Tetragonal Sc4TiIr5 from first principles

The starting structure is a calculated one from the Alexandria database (agm003638574).

The geometry is from r2SCAN (our DFT code, 500 eV cutoff) under symmetry constraints. Single-point runs followed with the hybrid HSE06 (our DFT code). Values from PBEsol (our DFT code) and the machine-learned potential PET-OMAD-S follow a separate relaxation.

Computing times, on virtual CPUs of a shared AMD EPYC server
Method | k-points | One run
r2SCAN (our DFT code) | 10×10×2 | 52 s on 1 CPU
r2SCAN (VASP) | 10×10×2 | not given
PBEsol (our DFT code) | 10×10×2 | 36 s on 1 CPU
r2SCAN+SOC (our DFT code) | 10×10×2 | 76 s on 2 CPUs
MS-B86bl (VASP) | 10×10×2 | not given
HSE06 (our DFT code) | 10×10×2 | 49 s on 6 CPUs
HSEsol (our DFT code) | 10×10×2 | 50 s on 6 CPUs
PET-OMAD-S | n/a | under 1 s on 1 CPU
PBEsol+DMFT (w2dynamics) | 12×12×2 | not given
One run is the wall time to compute the 10-atom cell from scratch, at fixed geometry with those k-points, plus any analysis of its bands, orbitals and charges, which differs between methods. DMFT's k-points and times are for primitive cells, which can have fewer atoms, and one run covers its bands and all the iterations of its loop.

HSE06 tends to make a metal's bands too wide and its moments too large, so a GGA is often nearer to measurement. The density of states is a broadened average over interpolated bands, and can be 20% or more from the value at the Fermi level itself.

Property | r2SCAN | HSE06 | PBEsol | PET-OMAD-S
Formation energy (eV/atom) | −1.084 | n/a | −0.960 | −0.972
Volume per atom (Å³) | 16.27 | n/a | 15.91 | 15.93
Bulk modulus (GPa) | n/a | n/a | 188 | 172
Density of states at E_F (states/eV per atom) | 0.40 | 0.29 | 0.43 | n/a
Highest phonon at Γ (cm⁻¹) | n/a | n/a | 338 | 330

It has no band gap in r2SCAN, and the states at the Fermi level are mainly Ir d and Ti d. It has none in HSE06 or HSEsol either. With 14×14×3 k-points in place of 10×10×2, r2SCAN gives a density of states at E_F of 0.44 states/eV per atom. Dynamical mean-field theory (PBEsol+DMFT in w2dynamics; U = 3.7 eV and J = 0.57 eV on Ti d) describes the paramagnet at 600 K. Such results depend on U and J. The paramagnet is a Fermi liquid. It has a mass enhancement of 1.0 and no large unscreened d moment.

At 0 K, PBEsol finds no imaginary vibration at the zone centre.

data_Sc4TiIr5
_symmetry_space_group_name_H-M 'P4/mmm'
_symmetry_Int_Tables_number 123
_cell_length_a 3.117
_cell_length_b 3.117
_cell_length_c 16.753
_cell_angle_alpha 90
_cell_angle_beta 90
_cell_angle_gamma 90
loop_
_atom_site_label
_atom_site_fract_x
_atom_site_fract_y
_atom_site_fract_z
Sc1 0 0 0.1987
Sc2 0 0 0.3996
Ti1 0 0 0
Ir1 0.5 0.5 0.5
Ir2 0.5 0.5 0.0904
Ir3 0.5 0.5 0.2973